Relaxed structures: NbIr

In NbIr, one Ir atom in 16 was replaced by Na or Ta. All runs used one cell of 32 atoms, in which the atoms and the lattice relaxed.

Na substituting for Ir in NbIr (P4/mmm), 1 in 16, relaxed in r2SCAN:
{"group": "I4/mmm", "cell": {"a": 8.146, "c": 15.45}, "sites": [["Ir", "2a", 0, 0, 0], ["Ir", "4c", 0, 0.5, 0], ["Ir", "4d", 0, 0.5, 0.25], ["Ir", "4e", 0, 0, 0.2666], ["Ir", "8f", 0.25, 0.25, 0.25], ["Ir", "8h", 0.2481, 0.2481, 0], ["Na", "2b", 0, 0, 0.5], ["Nb", "16n", 0, 0.2389, 0.1273], ["Nb", "16n", 0, 0.2666, 0.3745]]}

Na substituting for Ir in NbIr (P4/mmm), 1 in 16, relaxed in PBEsol:
{"group": "I4/mmm", "cell": {"a": 8.077, "c": 15.42}, "sites": [["Ir", "2a", 0, 0, 0], ["Ir", "4c", 0, 0.5, 0], ["Ir", "4d", 0, 0.5, 0.25], ["Ir", "4e", 0, 0, 0.2633], ["Ir", "8f", 0.25, 0.25, 0.25], ["Ir", "8h", 0.2477, 0.2477, 0], ["Na", "2b", 0, 0, 0.5], ["Nb", "16n", 0, 0.2405, 0.1271], ["Nb", "16n", 0, 0.2651, 0.3742]]}

Na substituting for Ir in NbIr (P4/mmm), 1 in 16, relaxed in HSE06:
{"group": "I4/mmm", "cell": {"a": 8.122, "c": 15.351}, "sites": [["Ir", "2a", 0, 0, 0], ["Ir", "4c", 0, 0.5, 0], ["Ir", "4d", 0, 0.5, 0.25], ["Ir", "4e", 0, 0, 0.269], ["Ir", "8f", 0.25, 0.25, 0.25], ["Ir", "8h", 0.2484, 0.2484, 0], ["Na", "2b", 0, 0, 0.5], ["Nb", "16n", 0, 0.2372, 0.1275], ["Nb", "16n", 0, 0.2681, 0.3748]]}

Na substituting for Ir in NbIr (P4/mmm), 1 in 16, relaxed in HSE03:
{"group": "I4/mmm", "cell": {"a": 8.118, "c": 15.386}, "sites": [["Ir", "2a", 0, 0, 0], ["Ir", "4c", 0, 0.5, 0], ["Ir", "4d", 0, 0.5, 0.25], ["Ir", "4e", 0, 0, 0.268], ["Ir", "8f", 0.25, 0.25, 0.25], ["Ir", "8h", 0.2481, 0.2481, 0], ["Na", "2b", 0, 0, 0.5], ["Nb", "16n", 0, 0.238, 0.1275], ["Nb", "16n", 0, 0.2675, 0.3747]]}

Ta substituting for Ir in NbIr (P4/mmm), 1 in 16, relaxed in r2SCAN:
{"group": "I4/mmm", "cell": {"a": 8.144, "c": 15.49}, "sites": [["Ir", "2a", 0, 0, 0], ["Ir", "4c", 0, 0.5, 0], ["Ir", "4d", 0, 0.5, 0.25], ["Ir", "4e", 0, 0, 0.2672], ["Ir", "8f", 0.25, 0.25, 0.25], ["Ir", "8h", 0.2469, 0.2469, 0.5], ["Nb", "16n", 0, 0.2373, 0.1254], ["Nb", "16n", 0, 0.2677, 0.3721], ["Ta", "2b", 0, 0, 0.5]]}

Ta substituting for Ir in NbIr (P4/mmm), 1 in 16, relaxed in PBEsol:
{"group": "I4/mmm", "cell": {"a": 8.06, "c": 15.508}, "sites": [["Ir", "2a", 0, 0, 0], ["Ir", "4c", 0, 0.5, 0], ["Ir", "4d", 0, 0.5, 0.25], ["Ir", "4e", 0, 0, 0.2629], ["Ir", "8f", 0.25, 0.25, 0.25], ["Ir", "8h", 0.2471, 0.2471, 0.5], ["Nb", "16n", 0, 0.2394, 0.1252], ["Nb", "16n", 0, 0.2656, 0.3718], ["Ta", "2b", 0, 0, 0.5]]}

Ta substituting for Ir in NbIr (P4/mmm), 1 in 16, relaxed in HSE06:
{"group": "I4/mmm", "cell": {"a": 8.128, "c": 15.374}, "sites": [["Ir", "2a", 0, 0, 0], ["Ir", "4c", 0, 0.5, 0], ["Ir", "4d", 0, 0.5, 0.25], ["Ir", "4e", 0, 0, 0.2705], ["Ir", "8f", 0.25, 0.25, 0.25], ["Ir", "8h", 0.2472, 0.2472, 0.5], ["Nb", "16n", 0, 0.2356, 0.1255], ["Nb", "16n", 0, 0.2694, 0.3721], ["Ta", "2b", 0, 0, 0.5]]}

Ta substituting for Ir in NbIr (P4/mmm), 1 in 16, relaxed in HSE03:
{"group": "I4/mmm", "cell": {"a": 8.127, "c": 15.4}, "sites": [["Ir", "2a", 0, 0, 0], ["Ir", "4c", 0, 0.5, 0], ["Ir", "4d", 0, 0.5, 0.25], ["Ir", "4e", 0, 0, 0.2696], ["Ir", "8f", 0.25, 0.25, 0.25], ["Ir", "8h", 0.2472, 0.2472, 0.5], ["Nb", "16n", 0, 0.2361, 0.1254], ["Nb", "16n", 0, 0.269, 0.3721], ["Ta", "2b", 0, 0, 0.5]]}
